Relaxed structures: BN

In strained BN, one N atom in 16 was replaced by C or Si. All runs used one cell of 32 atoms, in which the atoms and the lattice normal to the strained plane relaxed.

C substituting for N in BN (Cmc21), under +1% of biaxial strain in the (11-20) plane, 1 in 16, relaxed in PBEsol (VASP):
32
Lattice="4.2473 -4.4478 0 -4.2473 -4.4478 0 -4.2473 0 -5.0857" pbc="T T T"
B -4.242 -7.409 -5.084
B -6.368 -5.931 -5.083
N -4.8 -5.937 -5.078
B -2.104 -5.94 -5.082
N -6.906 -2.971 -5.077
N -2.659 -2.955 -5.081
N -4.771 -1.489 -5.078
B -4.242 -5.192 -3.819
N -2.661 -5.185 -3.811
B 0.005 -5.192 -3.81
B -6.368 -3.71 -3.808
N -4.782 -3.711 -3.814
B -2.121 -3.71 -3.82
N -0.535 -3.711 -3.815
N -2.661 -0.738 -3.818
N -4.771 -5.937 -2.55
N -0.552 -5.937 -2.55
N -2.659 -2.971 -2.552
N -2.659 -7.402 -2.548
B -2.121 -5.931 -2.545
B -4.242 -2.961 -2.544
B 0.005 -2.967 -2.54
B -2.104 -1.492 -2.547
N -0.52 -8.145 -1.271
B -4.245 -5.187 -1.271
N -2.661 -5.186 -1.271
B 0 -5.186 -1.271
C 1.577 -5.182 -1.271
B -2.125 -3.7 -1.271
N -0.553 -3.697 -1.271
B 2.141 -3.7 -1.271
B 0.005 -2.967 -0.003

Si substituting for N in BN (Cmc21), under +1% of biaxial strain in the (11-20) plane, 1 in 16, spin-polarized, relaxed in PBEsol (VASP):
32
Lattice="4.2473 -4.4478 0 -4.2473 -4.4478 0 -4.2473 0 -5.2174" pbc="T T T"
B -4.237 -7.398 -5.193
N -4.848 -5.939 -5.19
N -6.905 -2.994 -5.171
B -4.244 -2.979 -5.217
N -2.656 -2.957 -5.212
N -4.723 -1.503 -5.174
B -2.02 -6.011 -5.006
N -2.653 -0.748 -3.965
B -4.232 -5.198 -3.924
N -2.653 -5.196 -3.861
B 0.015 -5.198 -3.903
B -6.362 -3.733 -3.907
N -4.775 -3.718 -3.912
B -2.114 -3.733 -3.92
N -0.527 -3.718 -3.914
B -2.02 -1.563 -2.82
N -4.723 -5.951 -2.652
N -2.658 -2.994 -2.655
N -2.656 -7.405 -2.614
B -2.154 -5.91 -2.609
N -0.6 -5.939 -2.636
B -4.237 -2.95 -2.633
B 0.003 -2.979 -2.609
N -0.48 -8.108 -1.304
B -1.999 -7.905 -1.304
B -4.242 -5.199 -1.304
N -2.674 -5.186 -1.304
B -0.234 -5.184 -1.304
Si 1.582 -5.226 -1.304
B -2.157 -3.677 -1.304
N -0.607 -3.666 -1.304
B -2.154 -5.91 0
